Triclinic BAlSbAs from first principles

This crystal was modelled from GaAlSb2 (P3m1; itself made from GaSb by substitution) by replacing Ga by B, then making a 1 + 1 superlattice of Sb and As (11-20) planes, then rearranging the Al and B atoms into a pattern of space group P1.

The geometry is from PBEsol (420 eV cutoff). Values from the machine-learned potential PET-MAD-S 1.6 follow a separate relaxation.

Computing times, on virtual CPUs of a shared Intel Xeon (Granite Rapids) server
Method | k-points | One run
PBEsol | 5×5×5 | 3.1 min on 4 CPUs
PET-MAD-S 1.6 | n/a | 2.1 s on 1 CPU
One run is the wall time to compute the 16-atom cell from scratch, at fixed geometry with those k-points, plus any analysis of its bands, orbitals and charges, which differs between methods.

The crystal is triclinic (P1). Its primitive cell in extended XYZ format, in Å:
16
Lattice="6.3224 -0.0136 -3.7798 -6.4099 0.0128 -3.9271 -0.0568 6.6797 -3.8529" pbc="T T T"
B 0.05 2.085 -3.831
B -0.326 2.058 -7.738
B -0.018 5.765 -5.796
B 3.072 0.116 -3.787
Al -0.057 5.679 -9.618
Al -3.379 0.212 -3.86
Al 3.167 3.151 -5.8
Al -3.112 3.223 -5.748
As -5.792 0.154 -4.094
As 0.88 0.111 -3.72
As -2.037 2.179 -3.885
As 3.971 2.011 -3.809
Sb 0.533 3.276 -5.834
Sb -5.75 3.141 -5.798
Sb 3.764 5.652 -5.856
Sb -2.375 5.725 -5.672

Property | PBEsol | PET-MAD-S 1.6
Band gap (eV) | 0.07 | n/a
Formation energy (eV/atom) | 0.145 | 0.054
Volume per atom (Å³) | 20.48 | 20.80
Bulk modulus (GPa) | n/a | 75

The PBEsol gap is so narrow that the bands may be crossed or inverted.

At 0 K, PET-MAD-S 1.6 finds no imaginary vibration at the zone centre. In PBEsol it is unstable against its elements.